Relaxed structures: AuCu3

In AuCu3, one Au atom in 8 was replaced by Li or Pd. All runs used one cell of 32 atoms, in which the atoms and the lattice relaxed.

AuCu3 (Pmmm), relaxed in PBEsol:
{"group": "Pmmm", "cell": {"a": 2.7, "b": 3.545, "c": 5.369}, "sites": [["Au", "1c", 0, 0, 0.5], ["Cu", "1a", 0, 0, 0], ["Cu", "2t", 0.5, 0.5, 0.229]]}

AuCu3 (Pmmm), relaxed in HSE06:
{"group": "Pmmm", "cell": {"a": 2.736, "b": 3.642, "c": 5.415}, "sites": [["Au", "1c", 0, 0, 0.5], ["Cu", "1a", 0, 0, 0], ["Cu", "2t", 0.5, 0.5, 0.2321]]}

Li substituting for Au in AuCu3 (Pmmm), 1 in 8, relaxed in r2SCAN:
{"group": "Fmmm", "cell": {"a": 10.757, "b": 10.79, "c": 14.244}, "sites": [["Au", "4a", 0, 0, 0], ["Au", "8d", 0.25, 0, 0.25], ["Au", "8g", 0.2392, 0, 0.5], ["Au", "8i", 0, 0, 0.2527], ["Cu", "8c", 0, 0.25, 0.25], ["Cu", "8e", 0.25, 0.25, 0], ["Cu", "8f", 0.25, 0.25, 0.25], ["Cu", "8h", 0, 0.2494, 0.5], ["Cu", "32p", 0.1236, 0.1371, 0.3759], ["Cu", "32p", 0.1252, 0.1343, 0.1242], ["Li", "4b", 0, 0, 0.5]]}

Li substituting for Au in AuCu3 (Pmmm), 1 in 8, relaxed in PBEsol:
{"group": "Fmmm", "cell": {"a": 10.689, "b": 10.693, "c": 14.223}, "sites": [["Au", "4a", 0, 0, 0], ["Au", "8d", 0.25, 0, 0.25], ["Au", "8g", 0.2403, 0, 0.5], ["Au", "8i", 0, 0, 0.2516], ["Cu", "8c", 0, 0.25, 0.25], ["Cu", "8e", 0.25, 0.25, 0], ["Cu", "8f", 0.25, 0.25, 0.25], ["Cu", "8h", 0, 0.249, 0.5], ["Cu", "32p", 0.1234, 0.1356, 0.3759], ["Cu", "32p", 0.1254, 0.1341, 0.1241], ["Li", "4b", 0, 0, 0.5]]}

Li substituting for Au in AuCu3 (Pmmm), 1 in 8, relaxed in HSE06:
{"group": "Fmmm", "cell": {"a": 10.809, "b": 10.851, "c": 14.568}, "sites": [["Au", "4a", 0, 0, 0], ["Au", "8c", 0, 0.25, 0.25], ["Au", "8h", 0, 0.2408, 0.5], ["Au", "8i", 0, 0, 0.2515], ["Cu", "8d", 0.25, 0, 0.25], ["Cu", "8e", 0.25, 0.25, 0], ["Cu", "8f", 0.25, 0.25, 0.25], ["Cu", "8g", 0.249, 0, 0.5], ["Cu", "32p", 0.1328, 0.1253, 0.1241], ["Cu", "32p", 0.1343, 0.1237, 0.3756], ["Li", "4b", 0, 0, 0.5]]}

Pd substituting for Au in AuCu3 (Pmmm), 1 in 8, relaxed in r2SCAN:
{"group": "Fmmm", "cell": {"a": 10.791, "b": 10.828, "c": 14.212}, "sites": [["Au", "4a", 0, 0, 0], ["Au", "8c", 0, 0.25, 0.25], ["Au", "8h", 0, 0.2481, 0.5], ["Au", "8i", 0, 0, 0.2498], ["Cu", "8d", 0.25, 0, 0.25], ["Cu", "8e", 0.25, 0.25, 0], ["Cu", "8f", 0.25, 0.25, 0.25], ["Cu", "8g", 0.2485, 0, 0.5], ["Cu", "32p", 0.1348, 0.1237, 0.3759], ["Cu", "32p", 0.1366, 0.1253, 0.1247], ["Pd", "4b", 0, 0, 0.5]]}

Pd substituting for Au in AuCu3 (Pmmm), 1 in 8, relaxed in PBEsol:
{"group": "Fmmm", "cell": {"a": 10.701, "b": 10.754, "c": 14.189}, "sites": [["Au", "4a", 0, 0, 0], ["Au", "8c", 0, 0.25, 0.25], ["Au", "8h", 0, 0.2482, 0.5], ["Au", "8i", 0, 0, 0.2496], ["Cu", "8d", 0.25, 0, 0.25], ["Cu", "8e", 0.25, 0.25, 0], ["Cu", "8f", 0.25, 0.25, 0.25], ["Cu", "8g", 0.2485, 0, 0.5], ["Cu", "32p", 0.134, 0.1237, 0.3758], ["Cu", "32p", 0.1359, 0.1253, 0.1247], ["Pd", "4b", 0, 0, 0.5]]}

Pd substituting for Au in AuCu3 (Pmmm), 1 in 8, relaxed in HSE06:
{"group": "Fmmm", "cell": {"a": 10.799, "b": 10.88, "c": 14.59}, "sites": [["Au", "4a", 0, 0, 0], ["Au", "8c", 0, 0.25, 0.25], ["Au", "8h", 0, 0.2484, 0.5], ["Au", "8i", 0, 0, 0.2496], ["Cu", "8d", 0.25, 0, 0.25], ["Cu", "8e", 0.25, 0.25, 0], ["Cu", "8f", 0.25, 0.25, 0.25], ["Cu", "8g", 0.2485, 0, 0.5], ["Cu", "32p", 0.1324, 0.1236, 0.3759], ["Cu", "32p", 0.1343, 0.1253, 0.1246], ["Pd", "4b", 0, 0, 0.5]]}
